Relaxed structures: MgZn3O4

In MgZn3O4, every Mg atom was replaced by Ca or Cd. Each began in the structure of MgZn3O4, and the atoms and the lattice relaxed within its symmetry.

MgZn3O4 (Amm2), relaxed in PBE (VASP):
{"group": "Amm2", "cell": {"a": 3.295, "b": 7.928, "c": 7.903}, "sites": [["Mg", "2b", 0.5, 0, 0.8194], ["O", "2a", 0, 0, 0.3169], ["O", "2a", 0, 0, 0.6846], ["O", "4e", 0.5, 0.1818, 0.9968], ["Zn", "2b", 0.5, 0, 0.181], ["Zn", "4d", 0, 0.1805, 0.5023]]}

MgZn3O4 (Amm2), relaxed in WC (Quantum ESPRESSO):
{"group": "Amm2", "cell": {"a": 3.265, "b": 7.789, "c": 7.783}, "sites": [["Mg", "2b", 0.5, 0, 0.8186], ["O", "2a", 0, 0, 0.3162], ["O", "2a", 0, 0, 0.6835], ["O", "4e", 0.5, 0.1828, 0.9982], ["Zn", "2b", 0.5, 0, 0.1819], ["Zn", "4d", 0, 0.1812, 0.5018]]}

CaZn3O4 (Amm2), relaxed in PBE (VASP):
{"group": "Amm2", "cell": {"a": 3.408, "b": 7.996, "c": 8.36}, "sites": [["Ca", "2b", 0.5, 0, 0.8161], ["O", "2a", 0, 0, 0.3124], ["O", "2a", 0, 0, 0.6593], ["O", "4e", 0.5, 0.1911, 0.0165], ["Zn", "2b", 0.5, 0, 0.1849], ["Zn", "4d", 0, 0.1789, 0.4972]]}

CdZn3O4 (Amm2), relaxed in PBE (VASP):
{"group": "Amm2", "cell": {"a": 3.349, "b": 8.01, "c": 8.411}, "sites": [["Cd", "2b", 0.5, 0, 0.8182], ["O", "2a", 0, 0, 0.3162], ["O", "2a", 0, 0, 0.6571], ["O", "4e", 0.5, 0.1875, 0.0167], ["Zn", "2b", 0.5, 0, 0.1855], ["Zn", "4d", 0, 0.1806, 0.4948]]}

CdZn3O4 (Amm2), relaxed in WC (Quantum ESPRESSO):
{"group": "Amm2", "cell": {"a": 3.303, "b": 7.845, "c": 8.274}, "sites": [["Cd", "2b", 0.5, 0, 0.8178], ["O", "2a", 0, 0, 0.316], ["O", "2a", 0, 0, 0.6568], ["O", "4e", 0.5, 0.1876, 0.0177], ["Zn", "2b", 0.5, 0, 0.1862], ["Zn", "4d", 0, 0.1815, 0.4938]]}

CdZn3O4 (Amm2), held on the lattice of MgZn3O4, relaxed in PBE (VASP):
{"group": "Amm2", "cell": {"a": 3.295, "b": 7.928, "c": 7.903}, "sites": [["Cd", "2b", 0.5, 0, 0.8191], ["O", "2a", 0, 0, 0.3137], ["O", "2a", 0, 0, 0.6562], ["O", "4e", 0.5, 0.1916, 0.0209], ["Zn", "2b", 0.5, 0, 0.1869], ["Zn", "4d", 0, 0.1831, 0.4912]]}
